Relaxed structures: MgGa6Al

Hydrostatic pressure was applied to MgGa6Al. The atoms and the lattice relaxed at each pressure.

MgGa6Al (P4/mmm), relaxed in PBEsol (doubtful: the k-mesh, or the interpolation on it, may be too coarse):
{"group": "P4/mmm", "cell": {"a": 4.003, "c": 8.745}, "sites": [["Al", "1b", 0, 0, 0.5], ["Ga", "1c", 0.5, 0.5, 0], ["Ga", "1d", 0.5, 0.5, 0.5], ["Ga", "4i", 0, 0.5, 0.2539], ["Mg", "1a", 0, 0, 0]]}

MgGa6Al (P4/mmm), relaxed in r2SCAN+rVV10 (doubtful: the k-mesh, or the interpolation on it, may be too coarse):
{"group": "P4/mmm", "cell": {"a": 4.011, "c": 8.566}, "sites": [["Al", "1b", 0, 0, 0.5], ["Ga", "1c", 0.5, 0.5, 0], ["Ga", "1d", 0.5, 0.5, 0.5], ["Ga", "4i", 0, 0.5, 0.2533], ["Mg", "1a", 0, 0, 0]]}

MgGa6Al (P4/mmm), relaxed in HSE06 (doubtful: the k-mesh, or the interpolation on it, may be too coarse):
{"group": "P4/mmm", "cell": {"a": 4.103, "c": 8.513}, "sites": [["Al", "1b", 0, 0, 0.5], ["Ga", "1c", 0.5, 0.5, 0], ["Ga", "1d", 0.5, 0.5, 0.5], ["Ga", "4i", 0, 0.5, 0.2516], ["Mg", "1a", 0, 0, 0]]}

MgGa6Al (P4/mmm), relaxed in HSEsol (doubtful: the k-mesh, or the interpolation on it, may be too coarse):
{"group": "P4/mmm", "cell": {"a": 4.058, "c": 8.417}, "sites": [["Al", "1b", 0, 0, 0.5], ["Ga", "1c", 0.5, 0.5, 0], ["Ga", "1d", 0.5, 0.5, 0.5], ["Ga", "4i", 0, 0.5, 0.2515], ["Mg", "1a", 0, 0, 0]]}

MgGa6Al (P4/mmm), at 2.5 GPa, relaxed in r2SCAN (doubtful: the k-mesh, or the interpolation on it, may be too coarse):
{"group": "P4/mmm", "cell": {"a": 3.981, "c": 8.488}, "sites": [["Al", "1b", 0, 0, 0.5], ["Ga", "1c", 0.5, 0.5, 0], ["Ga", "1d", 0.5, 0.5, 0.5], ["Ga", "4i", 0, 0.5, 0.2533], ["Mg", "1a", 0, 0, 0]]}

MgGa6Al (P4/mmm), at 2.5 GPa, relaxed in PBEsol (doubtful: the k-mesh, or the interpolation on it, may be too coarse):
{"group": "P4/mmm", "cell": {"a": 3.985, "c": 8.464}, "sites": [["Al", "1b", 0, 0, 0.5], ["Ga", "1c", 0.5, 0.5, 0], ["Ga", "1d", 0.5, 0.5, 0.5], ["Ga", "4i", 0, 0.5, 0.2532], ["Mg", "1a", 0, 0, 0]]}

MgGa6Al (P4/mmm), at 2.5 GPa, relaxed in r2SCAN+rVV10 (doubtful: the k-mesh, or the interpolation on it, may be too coarse):
{"group": "P4/mmm", "cell": {"a": 3.966, "c": 8.456}, "sites": [["Al", "1b", 0, 0, 0.5], ["Ga", "1c", 0.5, 0.5, 0], ["Ga", "1d", 0.5, 0.5, 0.5], ["Ga", "4i", 0, 0.5, 0.253], ["Mg", "1a", 0, 0, 0]]}

MgGa6Al (P4/mmm), at 2.5 GPa, relaxed in HSE06 (doubtful: the k-mesh, or the interpolation on it, may be too coarse):
{"group": "P4/mmm", "cell": {"a": 4.052, "c": 8.408}, "sites": [["Al", "1b", 0, 0, 0.5], ["Ga", "1c", 0.5, 0.5, 0], ["Ga", "1d", 0.5, 0.5, 0.5], ["Ga", "4i", 0, 0.5, 0.2514], ["Mg", "1a", 0, 0, 0]]}

MgGa6Al (P4/mmm), at 2.5 GPa, relaxed in HSEsol (doubtful: the k-mesh, or the interpolation on it, may be too coarse):
{"group": "P4/mmm", "cell": {"a": 4.011, "c": 8.323}, "sites": [["Al", "1b", 0, 0, 0.5], ["Ga", "1c", 0.5, 0.5, 0], ["Ga", "1d", 0.5, 0.5, 0.5], ["Ga", "4i", 0, 0.5, 0.2512], ["Mg", "1a", 0, 0, 0]]}

MgGa6Al (P4/mmm), at 5 GPa, relaxed in r2SCAN (doubtful: the k-mesh, or the interpolation on it, may be too coarse):
{"group": "P4/mmm", "cell": {"a": 3.943, "c": 8.383}, "sites": [["Al", "1b", 0, 0, 0.5], ["Ga", "1c", 0.5, 0.5, 0], ["Ga", "1d", 0.5, 0.5, 0.5], ["Ga", "4i", 0, 0.5, 0.2527], ["Mg", "1a", 0, 0, 0]]}

MgGa6Al (P4/mmm), at 5 GPa, relaxed in PBEsol (doubtful: the k-mesh, or the interpolation on it, may be too coarse):
{"group": "P4/mmm", "cell": {"a": 3.947, "c": 8.355}, "sites": [["Al", "1b", 0, 0, 0.5], ["Ga", "1c", 0.5, 0.5, 0], ["Ga", "1d", 0.5, 0.5, 0.5], ["Ga", "4i", 0, 0.5, 0.2526], ["Mg", "1a", 0, 0, 0]]}

MgGa6Al (P4/mmm), at 5 GPa, relaxed in r2SCAN+rVV10 (doubtful: the k-mesh, or the interpolation on it, may be too coarse):
{"group": "P4/mmm", "cell": {"a": 3.928, "c": 8.359}, "sites": [["Al", "1b", 0, 0, 0.5], ["Ga", "1c", 0.5, 0.5, 0], ["Ga", "1d", 0.5, 0.5, 0.5], ["Ga", "4i", 0, 0.5, 0.2523], ["Mg", "1a", 0, 0, 0]]}

MgGa6Al (P4/mmm), at 5 GPa, relaxed in HSE06 (doubtful: the k-mesh, or the interpolation on it, may be too coarse):
{"group": "P4/mmm", "cell": {"a": 4.009, "c": 8.316}, "sites": [["Al", "1b", 0, 0, 0.5], ["Ga", "1c", 0.5, 0.5, 0], ["Ga", "1d", 0.5, 0.5, 0.5], ["Ga", "4i", 0, 0.5, 0.2511], ["Mg", "1a", 0, 0, 0]]}

MgGa6Al (P4/mmm), at 5 GPa, relaxed in HSEsol (doubtful: the k-mesh, or the interpolation on it, may be too coarse):
{"group": "P4/mmm", "cell": {"a": 3.971, "c": 8.241}, "sites": [["Al", "1b", 0, 0, 0.5], ["Ga", "1c", 0.5, 0.5, 0], ["Ga", "1d", 0.5, 0.5, 0.5], ["Ga", "4i", 0, 0.5, 0.2511], ["Mg", "1a", 0, 0, 0]]}

MgGa6Al (P4/mmm), at 7.5 GPa, relaxed in r2SCAN (doubtful: the k-mesh, or the interpolation on it, may be too coarse):
{"group": "P4/mmm", "cell": {"a": 3.909, "c": 8.295}, "sites": [["Al", "1b", 0, 0, 0.5], ["Ga", "1c", 0.5, 0.5, 0], ["Ga", "1d", 0.5, 0.5, 0.5], ["Ga", "4i", 0, 0.5, 0.2522], ["Mg", "1a", 0, 0, 0]]}

MgGa6Al (P4/mmm), at 7.5 GPa, relaxed in PBEsol (doubtful: the k-mesh, or the interpolation on it, may be too coarse):
{"group": "P4/mmm", "cell": {"a": 3.912, "c": 8.266}, "sites": [["Al", "1b", 0, 0, 0.5], ["Ga", "1c", 0.5, 0.5, 0], ["Ga", "1d", 0.5, 0.5, 0.5], ["Ga", "4i", 0, 0.5, 0.2521], ["Mg", "1a", 0, 0, 0]]}

MgGa6Al (P4/mmm), at 7.5 GPa, relaxed in r2SCAN+rVV10 (doubtful: the k-mesh, or the interpolation on it, may be too coarse):
{"group": "P4/mmm", "cell": {"a": 3.894, "c": 8.284}, "sites": [["Al", "1b", 0, 0, 0.5], ["Ga", "1c", 0.5, 0.5, 0], ["Ga", "1d", 0.5, 0.5, 0.5], ["Ga", "4i", 0, 0.5, 0.252], ["Mg", "1a", 0, 0, 0]]}

MgGa6Al (P4/mmm), at 7.5 GPa, relaxed in HSE06 (doubtful: the k-mesh, or the interpolation on it, may be too coarse):
{"group": "P4/mmm", "cell": {"a": 3.972, "c": 8.235}, "sites": [["Al", "1b", 0, 0, 0.5], ["Ga", "1c", 0.5, 0.5, 0], ["Ga", "1d", 0.5, 0.5, 0.5], ["Ga", "4i", 0, 0.5, 0.251], ["Mg", "1a", 0, 0, 0]]}

MgGa6Al (P4/mmm), at 7.5 GPa, relaxed in HSEsol (doubtful: the k-mesh, or the interpolation on it, may be too coarse):
{"group": "P4/mmm", "cell": {"a": 3.936, "c": 8.169}, "sites": [["Al", "1b", 0, 0, 0.5], ["Ga", "1c", 0.5, 0.5, 0], ["Ga", "1d", 0.5, 0.5, 0.5], ["Ga", "4i", 0, 0.5, 0.2509], ["Mg", "1a", 0, 0, 0]]}

MgGa6Al (P4/mmm), at 10 GPa, relaxed in r2SCAN (doubtful: the k-mesh, or the interpolation on it, may be too coarse):
{"group": "P4/mmm", "cell": {"a": 3.878, "c": 8.223}, "sites": [["Al", "1b", 0, 0, 0.5], ["Ga", "1c", 0.5, 0.5, 0], ["Ga", "1d", 0.5, 0.5, 0.5], ["Ga", "4i", 0, 0.5, 0.2519], ["Mg", "1a", 0, 0, 0]]}

MgGa6Al (P4/mmm), at 10 GPa, relaxed in PBEsol (doubtful: the k-mesh, or the interpolation on it, may be too coarse):
{"group": "P4/mmm", "cell": {"a": 3.881, "c": 8.19}, "sites": [["Al", "1b", 0, 0, 0.5], ["Ga", "1c", 0.5, 0.5, 0], ["Ga", "1d", 0.5, 0.5, 0.5], ["Ga", "4i", 0, 0.5, 0.2516], ["Mg", "1a", 0, 0, 0]]}

MgGa6Al (P4/mmm), at 10 GPa, relaxed in r2SCAN+rVV10 (doubtful: the k-mesh, or the interpolation on it, may be too coarse):
{"group": "P4/mmm", "cell": {"a": 3.863, "c": 8.213}, "sites": [["Al", "1b", 0, 0, 0.5], ["Ga", "1c", 0.5, 0.5, 0], ["Ga", "1d", 0.5, 0.5, 0.5], ["Ga", "4i", 0, 0.5, 0.2516], ["Mg", "1a", 0, 0, 0]]}

MgGa6Al (P4/mmm), at 10 GPa, relaxed in HSE06 (doubtful: the k-mesh, or the interpolation on it, may be too coarse):
{"group": "P4/mmm", "cell": {"a": 3.937, "c": 8.166}, "sites": [["Al", "1b", 0, 0, 0.5], ["Ga", "1c", 0.5, 0.5, 0], ["Ga", "1d", 0.5, 0.5, 0.5], ["Ga", "4i", 0, 0.5, 0.2511], ["Mg", "1a", 0, 0, 0]]}

MgGa6Al (P4/mmm), at 10 GPa, relaxed in HSEsol (doubtful: the k-mesh, or the interpolation on it, may be too coarse):
{"group": "P4/mmm", "cell": {"a": 3.903, "c": 8.105}, "sites": [["Al", "1b", 0, 0, 0.5], ["Ga", "1c", 0.5, 0.5, 0], ["Ga", "1d", 0.5, 0.5, 0.5], ["Ga", "4i", 0, 0.5, 0.2508], ["Mg", "1a", 0, 0, 0]]}
